Relaxed structures: Y4RuPt3

One point defect at a time was put into Y4RuPt3: Ru-on-Y antisite (14-fold site); Pt vacancy (site 1 of 2); Pt vacancy (site 2 of 2). The perfect cell has 32 atoms. Its lattice was held, and the atoms relaxed.

A neutral Ru-on-Y antisite (14-fold site) in Y4RuPt3 (P4/mmm), 32-atom cell, relaxed in r2SCAN:
{"group": "I4mm", "cell": {"a": 6.91, "c": 27.738}, "sites": [["Pt", "8c", 0.2288, 0.2288, 0.1199], ["Pt", "8c", 0.2426, 0.2426, 0.7492], ["Pt", "8c", 0.2468, 0.2468, 0.3774], ["Ru", "2a", 0, 0, 0.053], ["Ru", "8c", 0.2431, 0.2431, 0.004], ["Y", "2a", 0, 0, 0.1856], ["Y", "2a", 0, 0, 0.3121], ["Y", "2a", 0, 0, 0.4417], ["Y", "2a", 0, 0, 0.5638], ["Y", "2a", 0, 0, 0.6844], ["Y", "2a", 0, 0, 0.8156], ["Y", "2a", 0, 0, 0.9436], ["Y", "4b", 0, 0.5, 0.0608], ["Y", "4b", 0, 0.5, 0.1846], ["Y", "4b", 0, 0.5, 0.3127], ["Y", "4b", 0, 0.5, 0.4409]]}

A neutral Ru-on-Y antisite (14-fold site) in Y4RuPt3 (P4/mmm), 32-atom cell, relaxed in PBEsol:
{"group": "I4mm", "cell": {"a": 6.841, "c": 27.501}, "sites": [["Pt", "8c", 0.2251, 0.2251, 0.1198], ["Pt", "8c", 0.24, 0.24, 0.7492], ["Pt", "8c", 0.2457, 0.2457, 0.3775], ["Ru", "2a", 0, 0, 0.0523], ["Ru", "8c", 0.2442, 0.2442, 0.0038], ["Y", "2a", 0, 0, 0.1874], ["Y", "2a", 0, 0, 0.3124], ["Y", "2a", 0, 0, 0.4422], ["Y", "2a", 0, 0, 0.5641], ["Y", "2a", 0, 0, 0.6834], ["Y", "2a", 0, 0, 0.8162], ["Y", "2a", 0, 0, 0.9436], ["Y", "4b", 0, 0.5, 0.0607], ["Y", "4b", 0, 0.5, 0.1842], ["Y", "4b", 0, 0.5, 0.3127], ["Y", "4b", 0, 0.5, 0.441]]}

A neutral Pt vacancy (site 1 of 2) in Y4RuPt3 (P4/mmm), 32-atom cell, relaxed in r2SCAN (doubtful: the cell, or its vacuum, may be too small for this result):
{"group": "I4/mmm", "cell": {"a": 6.91, "c": 27.738}, "sites": [["Pt", "2a", 0, 0, 0], ["Pt", "4c", 0, 0.5, 0], ["Pt", "4e", 0, 0, 0.1238], ["Pt", "4e", 0, 0, 0.3757], ["Pt", "8g", 0, 0.5, 0.1271], ["Ru", "4d", 0, 0.5, 0.25], ["Ru", "4e", 0, 0, 0.2502], ["Y", "16m", 0.2498, 0.2498, 0.4371], ["Y", "16m", 0.2499, 0.2499, 0.19]]}

A neutral Pt vacancy (site 1 of 2) in Y4RuPt3 (P4/mmm), 32-atom cell, relaxed in PBEsol (doubtful: the cell, or its vacuum, may be too small for this result):
{"group": "I4/mmm", "cell": {"a": 6.841, "c": 27.501}, "sites": [["Pt", "2a", 0, 0, 0], ["Pt", "4c", 0, 0.5, 0], ["Pt", "4e", 0, 0, 0.1238], ["Pt", "4e", 0, 0, 0.3751], ["Pt", "8g", 0, 0.5, 0.1269], ["Ru", "4d", 0, 0.5, 0.25], ["Ru", "4e", 0, 0, 0.2502], ["Y", "16m", 0.2496, 0.2496, 0.437], ["Y", "16m", 0.2497, 0.2497, 0.19]]}

A neutral Pt vacancy (site 2 of 2) in Y4RuPt3 (P4/mmm), 32-atom cell, relaxed in r2SCAN (doubtful: the cell, or its vacuum, may be too small for this result):
{"group": "I4mm", "cell": {"a": 6.91, "c": 27.738}, "sites": [["Pt", "2a", 0, 0, 0.1254], ["Pt", "2a", 0, 0, 0.4984], ["Pt", "2a", 0, 0, 0.6248], ["Pt", "2a", 0, 0, 0.8738], ["Pt", "2a", 0, 0, 0.9942], ["Pt", "4b", 0, 0.5, 0.003], ["Pt", "4b", 0, 0.5, 0.1266], ["Pt", "4b", 0, 0.5, 0.3747], ["Ru", "2a", 0, 0, 0.2494], ["Ru", "2a", 0, 0, 0.7504], ["Ru", "4b", 0, 0.5, 0.2502], ["Y", "8c", 0.249, 0.249, 0.0631], ["Y", "8c", 0.2493, 0.2493, 0.3099], ["Y", "8c", 0.2495, 0.2495, 0.6902], ["Y", "8c", 0.2499, 0.2499, 0.9371]]}

A neutral Pt vacancy (site 2 of 2) in Y4RuPt3 (P4/mmm), 32-atom cell, relaxed in PBEsol (doubtful: the cell, or its vacuum, may be too small for this result):
{"group": "I4mm", "cell": {"a": 6.841, "c": 27.501}, "sites": [["Pt", "2a", 0, 0, 0.1258], ["Pt", "2a", 0, 0, 0.4994], ["Pt", "2a", 0, 0, 0.6249], ["Pt", "2a", 0, 0, 0.874], ["Pt", "2a", 0, 0, 0.994], ["Pt", "4b", 0, 0.5, 0.0024], ["Pt", "4b", 0, 0.5, 0.1266], ["Pt", "4b", 0, 0.5, 0.3745], ["Ru", "2a", 0, 0, 0.2491], ["Ru", "2a", 0, 0, 0.7506], ["Ru", "4b", 0, 0.5, 0.2503], ["Y", "8c", 0.2487, 0.2487, 0.0631], ["Y", "8c", 0.249, 0.249, 0.31], ["Y", "8c", 0.2494, 0.2494, 0.6902], ["Y", "8c", 0.2495, 0.2495, 0.4369]]}
